Relaxed structures: LaC2

One point defect at a time was put into LaC2: La vacancy; C interstitial; O interstitial. The perfect cell has 24 atoms. Its lattice was held, and the atoms relaxed.

A neutral La vacancy in LaC2 (I4/mmm), 24-atom cell, relaxed in r2SCAN (VASP):
{"group": "I4/mmm", "cell": {"a": 7.903, "c": 13.14}, "sites": [["C", "4e", 0, 0, 0.2032], ["C", "4e", 0, 0, 0.3], ["C", "8g", 0, 0.5, 0.2009], ["C", "16m", 0.2413, 0.2413, 0.4516], ["La", "2b", 0, 0, 0.5], ["La", "4c", 0, 0.5, 0], ["La", "8f", 0.25, 0.25, 0.25]]}

A neutral La vacancy in LaC2 (I4/mmm), 24-atom cell, relaxed in PBEsol (VASP):
{"group": "I4/mmm", "cell": {"a": 7.781, "c": 13.056}, "sites": [["C", "4e", 0, 0, 0.2023], ["C", "4e", 0, 0, 0.3004], ["C", "8g", 0, 0.5, 0.2004], ["C", "16m", 0.2419, 0.2419, 0.451], ["La", "2b", 0, 0, 0.5], ["La", "4c", 0, 0.5, 0], ["La", "8f", 0.25, 0.25, 0.25]]}

A neutral C interstitial in LaC2 (I4/mmm), 24-atom cell, relaxed in r2SCAN (VASP):
{"group": "C2", "cell": {"a": 11.176, "b": 11.176, "c": 8.625, "beta": 130.38}, "sites": [["C", "2b", 0, 0.7204, 0.5], ["C", "4c", 0.004, 0.7564, 0.3539], ["C", "4c", 0.0309, 0.765, 0.8222], ["C", "4c", 0.0434, 0.2639, 0.827], ["C", "4c", 0.0587, 0.2617, 0.372], ["C", "4c", 0.1941, 0.0122, 0.1437], ["C", "4c", 0.1949, 0.514, 0.1435], ["C", "4c", 0.2083, 0.0071, 0.6606], ["C", "4c", 0.2134, 0.5076, 0.6609], ["La", "4c", 0.0002, 0.0151, 0.7444], ["La", "4c", 0.0011, 0.5122, 0.7396], ["La", "4c", 0.2106, 0.2642, 0.2037], ["La", "4c", 0.2421, 0.7606, 0.2385]]}

A neutral C interstitial in LaC2 (I4/mmm), 24-atom cell, relaxed in PBEsol (VASP):
{"group": "C2", "cell": {"a": 11.005, "b": 11.005, "c": 8.538, "beta": 130.13}, "sites": [["C", "2b", 0, 0.7161, 0.5], ["C", "4c", 0.0056, 0.7554, 0.3537], ["C", "4c", 0.0369, 0.7656, 0.829], ["C", "4c", 0.0458, 0.2639, 0.828], ["C", "4c", 0.0574, 0.2621, 0.3723], ["C", "4c", 0.1928, 0.0127, 0.1424], ["C", "4c", 0.193, 0.5139, 0.1421], ["C", "4c", 0.2085, 0.0074, 0.6595], ["C", "4c", 0.2139, 0.508, 0.6598], ["La", "4c", 0.0014, 0.0143, 0.7446], ["La", "4c", 0.0021, 0.5132, 0.7395], ["La", "4c", 0.212, 0.2644, 0.2058], ["La", "4c", 0.2387, 0.7611, 0.2365]]}

A neutral O interstitial in LaC2 (I4/mmm), 24-atom cell, relaxed in r2SCAN (VASP):
{"group": "I-4m2", "cell": {"a": 7.903, "c": 13.14}, "sites": [["C", "8i", 0, 0.2478, 0.1785], ["C", "8i", 0, 0.2548, 0.0811], ["C", "8i", 0, 0.2585, 0.6787], ["C", "8i", 0, 0.2898, 0.5831], ["La", "8i", 0, 0.2356, 0.3857], ["La", "8i", 0, 0.2451, 0.8756], ["O", "2b", 0, 0, 0.5]]}

A neutral O interstitial in LaC2 (I4/mmm), 24-atom cell, relaxed in PBEsol (VASP):
{"group": "I-4m2", "cell": {"a": 7.781, "c": 13.056}, "sites": [["C", "8i", 0, 0.249, 0.1789], ["C", "8i", 0, 0.2555, 0.0803], ["C", "8i", 0, 0.2577, 0.6791], ["C", "8i", 0, 0.2889, 0.5823], ["La", "8i", 0, 0.2367, 0.3848], ["La", "8i", 0, 0.2445, 0.8762], ["O", "2b", 0, 0, 0.5]]}
